Sr2Hf2SiCl5 (Immm)

The starting structure is that of La4SiI5 (C2/m), with I replaced by Cl and La replaced by equal parts of Sr and Hf in one ordered arrangement.

The geometry is from PBEsol (GPAW, 450 eV cutoff) under symmetry constraints. Values from the machine-learned potential MACE-MPA-0 follow a separate relaxation.

Computing times, on virtual CPUs of a shared server
Method | k-points | One run
PBEsol (GPAW) | 8×8×8 | 5.5 min on 8 CPUs
MACE-MPA-0 | n/a | under 1 s on 1 CPU
One run is the wall time to compute the 10-atom cell from scratch, at fixed geometry with those k-points, plus any analysis of its bands, orbitals and charges, which differs between methods.

A machine-learned potential finds that this structure, once disturbed, distorts and gains at least 18 meV per atom. The density of states is a broadened average over interpolated bands, and can be 20% or more from the value at the Fermi level itself.

Formation energy (eV/atom): PBEsol gives −1.598, MACE-MPA-0 gives −1.591
Volume per atom (Å³): PBEsol gives 23.51, MACE-MPA-0 gives 24.45
Bulk modulus (GPa): MACE-MPA-0 gives 46
Density of states at E_F (states/eV per atom): PBEsol gives 0.23

It has no band gap in PBEsol, and the states at the Fermi level are mainly Hf d. With 11×11×11 k-points in place of 8×8×8, PBEsol gives a density of states at E_F of 0.28 states/eV per atom.

At 0 K, MACE-MPA-0 finds it unstable, with imaginary vibration at the zone centre (down to 41i cm⁻¹).

The crystal is orthorhombic (Immm). Its primitive cell in extended XYZ format, in Å:
10
Lattice="0 -3.8953 0 -0.0001 0 7.5362 -8.0092 1.9477 -3.7682" pbc="T T T"
Si 0 0 0
Cl -2.545 -1.948 5.43
Cl -5.464 0 -1.662
Cl -2.545 -1.948 2.106
Cl -5.465 0 1.662
Cl 0 0 3.768
Sr -5.104 -1.948 3.768
Sr -2.905 0 0
Hf 0 -1.948 5.912
Hf 0 -1.948 1.624